Fe2GaSb (Pmn21)

This crystal was derived from Ni2GaSb (Pmn21; itself made from NiGe by substitution) by replacing Ni by Fe.

How was it computed?
PBEsol: plane-wave DFT (VASP), gave the structure

Computing times, on virtual CPUs of a shared server
Method | k-points | One run
PBEsol (VASP) | 11×7×7 | 4.9 min on 2 CPUs
One run is the wall time to compute the 8-atom cell from scratch, at fixed geometry with those k-points, plus any analysis of its bands, orbitals and charges, which differs between methods.

The cell's proportions changed by 24% as it relaxed. The density of states is a broadened average over interpolated bands, and can be 20% or more from the value at the Fermi level itself. Bulk Fe2GaSb was computed with parallel spins. At its relaxed geometry under PBEsol, the lower of two antiparallel starts ends about 35 meV per magnetic atom higher, and no other order was tried.

What does the calculation predict?
Property | PBEsol
Formation energy (eV/atom) | −0.008
Spin moment per atom (μB) | 0.91
Volume per atom (Å³) | 14.70
Density of states at E_F (states/eV per atom) | 0.65

It has no band gap in PBEsol, and the states at the Fermi level are mainly Fe d. The machine-learned potential SevenNet-0 has no result, as it relaxes the crystal to another structure.

Where are the atoms?
The crystal is orthorhombic (Pmn21). Its primitive cell in POSCAR format:
Fe2GaSb
1.0
3.9868 0 0
0 5.7842 0
0 0 5.0986
Fe Ga Sb
4 2 2
Direct
0.5 0.2439 0.3615
0 0.299 0.6271
0.5 0.701 0.1271
0 0.7561 0.8615
0 0.4142 0.1322
0.5 0.5858 0.6322
0.5 0.0958 0.8793
0 0.9042 0.3793